Relaxed structures: Ge2SiC

Biaxial strain was applied to Ge2SiC in the (0001) plane. Positive strain is tensile. The atoms and the rest of the lattice relaxed, so that the only stress is the imposed one.

Ge2SiC (P3m1), relaxed in PBE (VASP):
{"group": "P3m1", "cell": {"a": 3.588, "c": 6.072}, "sites": [["C", "1b", "1/3", "2/3", 0.4334], ["Ge", "1a", 0, 0, 0.5331], ["Ge", "1b", "1/3", "2/3", 0.1002], ["Si", "1a", 0, 0, 0.9332]]}

Ge2SiC (P3m1), relaxed in LDA (GPAW):
{"group": "P3m1", "cell": {"a": 3.509, "c": 6.012}, "sites": [["C", "1b", "1/3", "2/3", 0.4346], ["Ge", "1a", 0, 0, 0.5325], ["Ge", "1b", "1/3", "2/3", 0.1028], ["Si", "1a", 0, 0, 0.9301]]}

Ge2SiC (P3m1), -1.5% biaxial strain in the (0001) plane, relaxed in PBE (VASP):
{"group": "P3m1", "cell": {"a": 3.534, "c": 6.108}, "sites": [["C", "1b", "1/3", "2/3", 0.4333], ["Ge", "1a", 0, 0, 0.5334], ["Ge", "1b", "1/3", "2/3", 0.1026], ["Si", "1a", 0, 0, 0.9307]]}

Ge2SiC (P3m1), -1.5% biaxial strain in the (0001) plane, relaxed in LDA (GPAW):
{"group": "P3m1", "cell": {"a": 3.456, "c": 6.056}, "sites": [["C", "1b", "1/3", "2/3", 0.4344], ["Ge", "1a", 0, 0, 0.5329], ["Ge", "1b", "1/3", "2/3", 0.1055], ["Si", "1a", 0, 0, 0.9272]]}

Ge2SiC (P3m1), +1.5% biaxial strain in the (0001) plane, relaxed in PBE (VASP):
{"group": "P3m1", "cell": {"a": 3.642, "c": 6.044}, "sites": [["C", "1b", "1/3", "2/3", 0.4333], ["Ge", "1a", 0, 0, 0.5331], ["Ge", "1b", "1/3", "2/3", 0.0981], ["Si", "1a", 0, 0, 0.9354]]}

Ge2SiC (P3m1), +1.5% biaxial strain in the (0001) plane, relaxed in LDA (GPAW):
{"group": "P3m1", "cell": {"a": 3.562, "c": 5.974}, "sites": [["C", "1b", "1/3", "2/3", 0.4348], ["Ge", "1a", 0, 0, 0.5323], ["Ge", "1b", "1/3", "2/3", 0.1004], ["Si", "1a", 0, 0, 0.9326]]}

Ge2SiC (P3m1), +3% biaxial strain in the (0001) plane, relaxed in PBE (VASP):
{"group": "P3m1", "cell": {"a": 3.696, "c": 6.02}, "sites": [["C", "1b", "1/3", "2/3", 0.4332], ["Ge", "1a", 0, 0, 0.5332], ["Ge", "1b", "1/3", "2/3", 0.0961], ["Si", "1a", 0, 0, 0.9375]]}

Ge2SiC (P3m1), +3% biaxial strain in the (0001) plane, relaxed in LDA (GPAW):
{"group": "P3m1", "cell": {"a": 3.614, "c": 5.944}, "sites": [["C", "1b", "1/3", "2/3", 0.4348], ["Ge", "1a", 0, 0, 0.5322], ["Ge", "1b", "1/3", "2/3", 0.0981], ["Si", "1a", 0, 0, 0.9349]]}

Ge2SiC (P3m1), +3% biaxial strain in the (0001) plane, other dimensions held, relaxed in PBE (VASP):
{"group": "P3m1", "cell": {"a": 3.696, "c": 6.072}, "sites": [["C", "1b", "1/3", "2/3", 0.4325], ["Ge", "1a", 0, 0, 0.5333], ["Ge", "1b", "1/3", "2/3", 0.0968], ["Si", "1a", 0, 0, 0.9374]]}

Ge2SiC (P3m1), +3% biaxial strain in the (0001) plane, other dimensions held, relaxed in LDA (GPAW):
{"group": "P3m1", "cell": {"a": 3.614, "c": 6.012}, "sites": [["C", "1b", "1/3", "2/3", 0.4338], ["Ge", "1a", 0, 0, 0.5324], ["Ge", "1b", "1/3", "2/3", 0.0991], ["Si", "1a", 0, 0, 0.9346]]}
